Relaxed structures: TaNb7N8

In TaNb7N8, every N atom was replaced by C or P. Each began in the structure of TaNb7N8, and the atoms and the lattice relaxed within its symmetry.

TaNb7C8 (P2/m), held on the lattice of TaNb7N8, relaxed in PBEsol (VASP):
{"group": "P2/m", "cell": {"a": 5.383, "b": 3.086, "c": 10.272, "beta": 99.91}, "sites": [["C", "2m", 0.1252, 0, 0.3751], ["C", "2m", 0.376, 0, 0.1243], ["C", "2n", 0.1264, 0.5, 0.8753], ["C", "2n", 0.3751, 0.5, 0.6249], ["Nb", "1a", 0, 0, 0], ["Nb", "1f", 0, 0.5, 0.5], ["Nb", "1g", 0.5, 0, 0.5], ["Nb", "2m", 0.2494, 0, 0.7494], ["Nb", "2n", 0.2495, 0.5, 0.2497], ["Ta", "1e", 0.5, 0.5, 0]]}
